Tetragonal Ti2VWN2 from first principles

Ti2VWN2 was modelled from Ti2TaWN2 (P4mm; itself made from TaMoN by substitution) by replacing Ta by V.

How was it computed?
Our DFT code relaxed the cell in r2SCAN, with our DFT code's soft PAW datasets, plane waves to 500 eV, Gaussian smearing of 0.1 eV. A copy was also relaxed with the hybrid HSE06 (our DFT code).

Computing times, on virtual CPUs of a shared AMD EPYC server
Method | k-points | One run
r2SCAN (our DFT code) | 13×13×5 | 48 s on 1 CPU
r2SCAN+SOC (our DFT code) | 13×13×5 | 2.4 min on 1 CPU
TM (VASP) | 13×13×5 | not given
HSE06 (our DFT code) | 11×11×4 | 60 s on 4 CPUs
PBEsol+DMFT (w2dynamics) | 16×16×6 | not given
One run is the wall time to compute the 6-atom cell from scratch, at fixed geometry with those k-points, plus any analysis of its bands, orbitals and charges, which differs between methods. DMFT's k-points and times are for primitive cells, which can have fewer atoms, and one run covers its bands and all the iterations of its loop.

A machine-learned potential finds that this structure, once disturbed, distorts and gains at least 18 meV per atom. The plasma energy is the unscreened one, from the bands' slopes on the Fermi surface, which was sampled on a fine grid of its own, and not on the k-mesh. It is not the plasmon's energy, which is shifted by transitions between bands. Among metals that have been measured, Drude fits to optical data mostly come within 10% of such values for simple and noble metals. They are up to about 40% lower for transition metals and their compounds, and lower still for strongly correlated ones. The mean over directions is a root mean square, and can be far from the value in any one direction: here the values in the basal plane and along c differ by a factor of up to 2.9. Spin-orbit coupling can matter with W: in tests on metals with 5d elements, it lowered the plasma energy by 5% typically and 17% at most. The product ρλ of resistivity and mean free path follows from the Fermi surface alone, which was sampled on a fine grid of its own, and not on the k-mesh. It assumes one mean free path λ for all electrons, and gives neither ρ nor λ by itself. The smaller it is, the less resistivity a thin film's or wire's surfaces add. As a guide to real films it is rough: among metals that have been measured, fits to resistivity against thickness match it for some, and are larger for most, at times tenfold. The mean over directions is a harmonic one, and can be far from the value in any one direction: here the values in the basal plane and along c differ by a factor of up to 4.9. Spin-orbit coupling can matter with W: in tests on W and Pt, it raised ρλ by 10 to 25%. HSE06 tends to make a metal's bands too wide and its moments too large, so a GGA is often nearer to measurement.

Where are the atoms?
data_Ti2VWN2
_symmetry_space_group_name_H-M 'P4mm'
_symmetry_Int_Tables_number 99
_cell_length_a 2.962
_cell_length_b 2.962
_cell_length_c 8.274
_cell_angle_alpha 90
_cell_angle_beta 90
_cell_angle_gamma 90
loop_
_atom_site_label
_atom_site_fract_x
_atom_site_fract_y
_atom_site_fract_z
N1 0 0 0.3581
N2 0.5 0.5 0.6464
Ti1 0.5 0.5 0.8842
Ti2 0 0 0.1119
V1 0 0 0.6102
W1 0.5 0.5 0.3893

What does the calculation predict?
Property | r2SCAN | HSE06
Formation energy (eV/atom) | −0.586 | −0.529
Volume per atom (Å³) | 12.10 | 11.91
Drude plasma energy (mean over directions), in eV | 4.42 | n/a
Resistivity times mean free path, ρλ (mean over directions), in 10⁻¹⁶ Ω m² | 10.38 | n/a

It has no band gap in r2SCAN, and the states at the Fermi level are mainly V d and Ti d. It has none in HSE06 either. LDA in the program VASP disagrees on the formation energy, giving −0.794 eV/atom. Dynamical mean-field theory (PBEsol+DMFT in w2dynamics; U = 4.6 eV and J = 0.57 eV on Ti d; U = 5.8 eV and J = 0.64 eV on V d; a static U of 6 eV on N p) describes the paramagnet at 600 K. Such results depend on U and J, and some true Mott insulators stay metals. The paramagnet is a Fermi liquid. It has a mass enhancement of 1.4 and no large unscreened d moment.

What is known of its stability?
At 0 K, the machine-learned potential PET-MAD-S 1.6 finds it unstable, with imaginary vibration in a supercell of 24 atoms (down to 123i cm⁻¹).